HgZnSSe (P2/m)

HgZnSSe was modelled from CdZnSSe (P2/m; itself made from CdSe by substitution) by replacing Cd by Hg.

How was it computed?
The geometry is from r2SCAN (our DFT code, 500 eV cutoff) under symmetry constraints. Single-point runs followed with the hybrid HSE06 (our DFT code). Values from PBEsol (our DFT code) and the machine-learned potential PET-OMat-S follow a separate relaxation.

Computing times, on virtual CPUs of a shared AMD EPYC server
Method | k-points | One run
r2SCAN (our DFT code) | 7×11×6 | 2.5 min on 1 CPU
r2SCAN (GPAW) | 7×11×6 | not given
PBEsol (our DFT code) | 7×11×6 | 1.7 min on 1 CPU
HSE06 (our DFT code) | 6×9×5 | 71 s on 8 CPUs
PET-OMat-S | n/a | under 1 s on 1 CPU
One run is the wall time to compute the 8-atom cell from scratch, at fixed geometry with those k-points, plus any analysis of its bands, orbitals and charges, which differs between methods.

A machine-learned potential finds that this structure, once disturbed, distorts and gains at least 159 meV per atom. The formation energy's elemental references include the S8 molecule. HSE06 tends to make a metal's bands too wide and its moments too large, so a GGA is often nearer to measurement. The density of states is a broadened average over interpolated bands, and can be 20% or more from the value at the Fermi level itself.

Where are the atoms?
The crystal is monoclinic (P2/m). Its primitive cell in POSCAR format:
HgZnSSe
1.0
6.6338 0 0.0351
0 3.8602 0
-2.1782 0 6.2735
S Zn Se Hg
2 2 2 2
Direct
0 0 0.5
0.5 0.5 0.5
0.7478 0 0.7397
0.2522 0 0.2603
0 0.5 0
0.5 0 0
0.7525 0.5 0.2594
0.2475 0.5 0.7406

What does the calculation predict?
Property | r2SCAN | HSE06 | PBEsol | PET-OMat-S
Formation energy (eV/atom) | −0.277 | n/a | −0.228 | −0.156
Volume per atom (Å³) | 20.12 | n/a | 19.50 | 20.80
Bulk modulus (GPa) | n/a | n/a | 82 | 63
Density of states at E_F (states/eV per atom) | 0.27 | 0.20 | 0.29 | n/a
Shear modulus (GPa) | n/a | n/a | 31 | 27
Debye temperature from elasticity (K) | n/a | n/a | 242 | 228
Highest phonon at Γ (cm⁻¹) | n/a | n/a | 261 | 229

It has no band gap in r2SCAN. It has none in HSE06 either.

What is known of its stability?
At 0 K, PBEsol finds it unstable, with imaginary vibration at the zone centre (down to 101i cm⁻¹).